Relaxed structures: Ta3NbO10

The amount of N in Ta3NbO10 was varied, by putting it in place of one O atom (site 8 of 8) in cells of 28 and 14 atoms. In each cell the atoms and the lattice relaxed.

Ta3NbO10 (Cm), relaxed in r2SCAN (VASP):
{"group": "Cm", "cell": {"a": 7.687, "b": 7.725, "c": 6.81, "beta": 106.43}, "sites": [["Nb", "2a", 0.0721, 0.5, 0.7861], ["O", "2a", 0.0011, 0, 0.501], ["O", "2a", 0.1569, 0, 0.1284], ["O", "2a", 0.1587, 0.5, 0.1329], ["O", "2a", 0.3424, 0.5, 0.8704], ["O", "2a", 0.3427, 0, 0.871], ["O", "2a", 0.4993, 0, 0.4989], ["O", "4b", 0.0744, 0.2512, 0.8003], ["O", "4b", 0.4259, 0.25, 0.2031], ["Ta", "2a", 0.0726, 0, 0.7918], ["Ta", "2a", 0.4264, 0.5, 0.2083], ["Ta", "2a", 0.4272, 0, 0.2045]]}

N substituting for O (site 8 of 8) in Ta3NbO10 (Cm), 5% N, spin-polarized, relaxed in r2SCAN (VASP):
28
Lattice="5.4141 5.4399 0.0049 -5.4811 5.4551 0 1.3965 -4.0779 6.5731" pbc="T T T"
O 2.019 2.029 0.838
O 4.744 4.767 0.789
O -0.707 4.771 0.868
O 1.992 7.483 0.916
O -0.703 2.031 1.339
Ta 3.377 3.393 1.314
O -3.447 4.762 1.339
Ta 0.682 0.685 1.376
Ta -2.064 3.408 1.359
O 2.021 4.757 1.416
Ta 0.645 6.129 1.387
O -0.734 7.499 1.416
O 0.683 0.686 3.293
O -2.055 3.416 3.281
N 3.394 3.41 3.287
O 0.645 6.129 3.297
Ta 0.688 0.691 5.198
O 4.753 2.059 5.178
Nb -2.062 3.409 5.157
Nb 3.392 3.409 5.214
O 2.036 4.763 5.178
Ta 0.656 6.14 5.193
O 2.07 -0.671 5.256
O -0.681 2.067 5.256
O -3.409 2.056 5.706
O -0.698 4.78 5.689
O -0.654 -0.657 5.766
O 2.03 2.04 5.786

N substituting for O (site 8 of 8) in Ta3NbO10 (Cm), 5% N, spin-polarized, relaxed in PBEsol (GPAW):
28
Lattice="5.4165 5.4423 0.005 -5.4841 5.4581 0 1.3975 -4.08 6.5401" pbc="T T T"
O 2.022 2.032 0.838
O 4.744 4.767 0.788
O -0.708 4.773 0.857
O 1.993 7.487 0.912
O -0.706 2.031 1.334
Ta -2.067 3.407 1.341
Ta 3.377 3.393 1.312
O -3.449 4.762 1.334
Ta 0.685 0.688 1.356
O 2.021 4.761 1.413
Ta 0.646 6.133 1.366
O -0.733 7.502 1.413
O 0.684 0.687 3.275
O -2.056 3.418 3.271
N 3.394 3.41 3.274
O 0.645 6.132 3.28
Nb -2.061 3.413 5.132
O 2.074 -0.675 5.238
Ta 0.688 0.691 5.179
O -0.684 2.071 5.238
O 4.755 2.062 5.156
Nb 3.395 3.411 5.177
O 2.04 4.765 5.156
Ta 0.655 6.142 5.177
O -0.658 -0.661 5.729
O -3.408 2.06 5.68
O -0.701 4.78 5.655
O 2.035 2.045 5.751

N substituting for O (site 8 of 8) in Ta3NbO10 (Cm), 10% N, spin-polarized, relaxed in r2SCAN (VASP):
14
Lattice="-5.4473 0.0149 -0.0077 0.0407 -5.4471 -0.0077 1.3674 1.3739 6.6206" pbc="T T T"
O -0.668 -0.671 0.809
O -3.393 -3.409 0.871
Ta -2.03 -2.04 1.327
Ta -4.73 -4.753 1.384
O -0.671 -3.407 1.418
O -3.404 -0.687 1.418
N -2.015 -2.024 3.3
O 0.683 0.686 3.315
O -0.64 -3.366 5.198
Nb -2.017 -2.027 5.226
O -3.363 -0.656 5.198
Ta 0.696 0.699 5.219
O -3.374 -3.39 5.798
O -0.644 -0.647 5.763

N substituting for O (site 8 of 8) in Ta3NbO10 (Cm), 10% N, spin-polarized, relaxed in PBEsol (GPAW):
14
Lattice="-5.4508 0.0165 -0.01 0.0424 -5.4507 -0.01 1.3708 1.3773 6.5837" pbc="T T T"
O -0.671 -0.674 0.801
O -3.393 -3.409 0.87
Ta -2.033 -2.043 1.323
Ta -4.73 -4.752 1.356
O -0.672 -3.414 1.411
O -3.41 -0.688 1.411
N -2.014 -2.024 3.284
O 0.684 0.688 3.296
O -0.634 -3.361 5.17
Nb -2.012 -2.022 5.184
O -3.357 -0.65 5.17
Ta 0.697 0.7 5.199
O -0.645 -0.648 5.719
O -3.368 -3.384 5.761
